Relaxed structures: Ga2NP

In Ga2NP, every Ga atom was replaced by Al or In. Each began in the structure of Ga2NP, and the atoms and the lattice relaxed within its symmetry.

Ga2NP (R3m), relaxed in PBE (VASP):
{"group": "R3m", "cell": {"a": 3.563, "c": 35.195}, "sites": [["Ga", "3a", 0, 0, 0.0118], ["Ga", "3a", 0, 0, 0.2506], ["Ga", "3a", 0, 0, 0.4891], ["Ga", "3a", 0, 0, 0.7505], ["N", "3a", 0, 0, 0.0678], ["N", "3a", 0, 0, 0.8064], ["P", "3a", 0, 0, 0.3172], ["P", "3a", 0, 0, 0.5566]]}

Al2NP (R3m), relaxed in PBE (VASP):
{"group": "R3m", "cell": {"a": 3.485, "c": 34.94}, "sites": [["Al", "3a", 0, 0, 0.0143], ["Al", "3a", 0, 0, 0.2507], ["Al", "3a", 0, 0, 0.4874], ["Al", "3a", 0, 0, 0.7509], ["N", "3a", 0, 0, 0.0688], ["N", "3a", 0, 0, 0.8052], ["P", "3a", 0, 0, 0.3179], ["P", "3a", 0, 0, 0.5548]]}

In2NP (R3m), relaxed in PBE (VASP):
{"group": "R3m", "cell": {"a": 3.88, "c": 38.559}, "sites": [["In", "3a", 0, 0, 0.2497], ["In", "3a", 0, 0, 0.5106], ["In", "3a", 0, 0, 0.7492], ["In", "3a", 0, 0, 0.9885], ["N", "3a", 0, 0, 0.1929], ["N", "3a", 0, 0, 0.9319], ["P", "3a", 0, 0, 0.4437], ["P", "3a", 0, 0, 0.6834]]}

Al2NP (R3m), held on the lattice of Ga2NP, relaxed in PBE (VASP):
{"group": "R3m", "cell": {"a": 3.563, "c": 35.195}, "sites": [["Al", "3a", 0, 0, 0.2491], ["Al", "3a", 0, 0, 0.5124], ["Al", "3a", 0, 0, 0.7495], ["Al", "3a", 0, 0, 0.9861], ["N", "3a", 0, 0, 0.1949], ["N", "3a", 0, 0, 0.9315], ["P", "3a", 0, 0, 0.4446], ["P", "3a", 0, 0, 0.6817]]}
